Relaxed structures: MgLaCo2P2

In MgLaCo2P2, every La atom was replaced by Ce or Nd. Each began in the structure of MgLaCo2P2, and the atoms and the lattice relaxed within its symmetry.

MgLaCo2P2 (P-3m1), relaxed in BEEF-vdW (VASP):
{"group": "P-3m1", "cell": {"a": 4.03, "c": 6.783}, "sites": [["Co", "2d", "1/3", "2/3", 0.3715], ["La", "1a", 0, 0, 0], ["Mg", "1b", 0, 0, 0.5], ["P", "2d", "1/3", "2/3", 0.7115]]}

MgCeCo2P2 (P-3m1), relaxed in LDA (GPAW):
{"group": "P-3m1", "cell": {"a": 3.902, "c": 6.468}, "sites": [["Ce", "1a", 0, 0, 0], ["Co", "2d", "1/3", "2/3", 0.3676], ["Mg", "1b", 0, 0, 0.5], ["P", "2d", "1/3", "2/3", 0.7211]]}

MgCeCo2P2 (P-3m1), relaxed in BEEF-vdW (VASP):
{"group": "P-3m1", "cell": {"a": 3.992, "c": 6.602}, "sites": [["Ce", "1a", 0, 0, 0], ["Co", "2d", "1/3", "2/3", 0.3646], ["Mg", "1b", 0, 0, 0.5], ["P", "2d", "1/3", "2/3", 0.7204]]}

MgCeCo2P2 (P-3m1), relaxed in r2SCAN (our DFT code):
{"group": "P-3m1", "cell": {"a": 3.95, "c": 6.569}, "sites": [["Ce", "1a", 0, 0, 0], ["Co", "2d", "1/3", "2/3", 0.3713], ["Mg", "1b", 0, 0, 0.5], ["P", "2d", "1/3", "2/3", 0.7196]]}

MgNdCo2P2 (P-3m1), spin-polarized, relaxed in BEEF-vdW (VASP):
{"group": "P-3m1", "cell": {"a": 4.005, "c": 6.685}, "sites": [["Co", "2d", "1/3", "2/3", 0.3695], ["Mg", "1b", 0, 0, 0.5], ["Nd", "1a", 0, 0, 0], ["P", "2d", "1/3", "2/3", 0.7161]]}
